Computed properties of NiFeSb (F-43m)

This crystal was modelled from NiMnSb (F-43m) by replacing Mn by Fe.

How was it computed?
We optimised the atoms and lattice with plane-wave PBEsol, keeping the symmetry. For comparison we relaxed it with the machine-learned potential PET-OMat-S and r2SCAN.

Computing times, on virtual CPUs of a shared Intel Xeon (Granite Rapids) server
Method | k-points | One run
PBEsol | 11×11×11 | 56 s on 1 CPU
r2SCAN | 11×11×11 | 80 s on 1 CPU
PET-OMat-S | n/a | under 1 s on 1 CPU
One run is the wall time to compute the 3-atom cell from scratch, at fixed geometry with those k-points, plus any analysis of its bands, orbitals and charges, which differs between methods.

The density of states is a broadened average over interpolated bands, and can be 20% or more from the value at the Fermi level itself. Bulk NiFeSb was computed with parallel spins. At its relaxed geometry under PBEsol, one antiparallel start ends about 50 meV per magnetic atom lower, so the moment, gap and stability given are not the ground state's.

Where are the atoms?
The crystal is cubic (F-43m). Its primitive cell in POSCAR format:
NiFeSb
1.0
0 2.8812 2.8812
2.8812 0 2.8812
2.8812 2.8812 0
Fe Ni Sb
1 1 1
Direct
0.25 0.25 0.25
0 0 0
0.75 0.75 0.75

What is known of its stability?
At 0 K, PBEsol finds no imaginary vibration at the zone centre. In PBEsol it is unstable against its elements.

What does the calculation predict?
Property | PBEsol | PET-OMat-S | r2SCAN
Formation energy (eV/atom) | 0.052 | 0.021 | −0.026
Spin moment per atom (μB) | 1.13 | n/a | 1.32
Volume per atom (Å³) | 15.95 | 16.84 | 16.63
Bulk modulus (GPa) | 129 | 113 | n/a
Density of states at E_F (states/eV per atom) | 1.87 | n/a | 1.18
Shear modulus (GPa) | 28 | 28 | n/a
Debye temperature from elasticity (K) | 247 | 248 | n/a
Highest phonon at Γ (cm⁻¹) | 238 | 221 | 236

It has no band gap in PBEsol, and the states at the Fermi level are mainly Fe d. All-electron LDA in the program Elk has no result, as it failed a test of convergence.